Trigonal Na3Cl2I from first principles

The starting structure is that of NaCl (Fm-3m), with 1/3 of the Cl replaced by I in one ordered arrangement.

The geometry is from PBE (VASP, 370 eV cutoff) under symmetry constraints. Single-point runs followed with G0W0@LDA (ABINIT) and MS2 (GPAW). Values from the machine-learned potential PET-MAD-S 1.6 follow a separate relaxation.

The G0W0@LDA gap is rough, as its k-mesh is coarse. Spin-orbit coupling is left out of the properties listed below, though the crystal holds I. The formation energy's elemental references include the I2 molecule.

Property | Method and value
Band gap (eV) | PBE gives 2.96, G0W0@LDA gives 5.01, MS2 gives 3.59
Formation energy (eV/atom) | PBE gives −1.651, PET-MAD-S 1.6 gives −1.915
Volume per atom (Å³) | PBE gives 26.68, PET-MAD-S 1.6 gives 25.49
Mean static permittivity | PBE gives 7.4
Bulk modulus (GPa) | PBE gives 21, PET-MAD-S 1.6 gives 24
Harmonic-mean electron mass (m_e) | PBE gives 0.370, MS2 gives 0.396
Harmonic-mean hole mass (m_e) | PBE gives 0.78, MS2 gives 0.83
Mean electronic permittivity | PBE gives 2.84
Shear modulus (GPa) | PBE gives 12, PET-MAD-S 1.6 gives 14
Highest TO phonon at Γ (cm⁻¹) | PBE gives 211, PET-MAD-S 1.6 gives 214

In PBE the gap is direct; the valence edge is mainly I p.

At 0 K, PBE finds no imaginary vibration at the zone centre.

Trigonal, P-3m1 (No. 164), with a = 4.226 Å, c = 10.350 Å
Na 2d (1/3, 2/3, 0.3050), 1a (0, 0, 0)
Cl 2d (2/3, 1/3, 0.1524)
I 1b (0, 0, 1/2)

Computing times, on virtual CPUs of a shared server
Method | k-points | One run
PBE (VASP) | 7×7×3 | not given
MS2 (GPAW) | 7×7×3 | 2.6 min on 2 CPUs
HSE06@PBE (GPAW) | 4×4×2 | 60 s on 2 CPUs
G0W0@LDA (ABINIT) | 3×3×1 | not given
PET-MAD-S 1.6 | n/a | under 1 s on 1 CPU
One run is the wall time to compute the 6-atom cell from scratch, at fixed geometry with those k-points, plus any analysis of its bands, orbitals and charges, which differs between methods.